Relaxed structures: InS

A second layer was laid on a sheet of InS, in different stackings. The atoms and the in-plane lattice relaxed, and the threefold axis kept the layers from sliding.

A sheet of InS, two layers, parallel, S over a hollow, relaxed in PBE+D3(BJ) (VASP):
8
Lattice="3.8741 0 0 -1.9371 3.3551 0 0 0 26.3115" pbc="T T F"
S 0 0 6.531
In 1.937 1.118 7.726
In 1.937 1.118 10.523
S 0 0 11.71
S 0 2.237 14.601
In 0 0 15.788
In 0 0 18.586
S 0 2.237 19.78
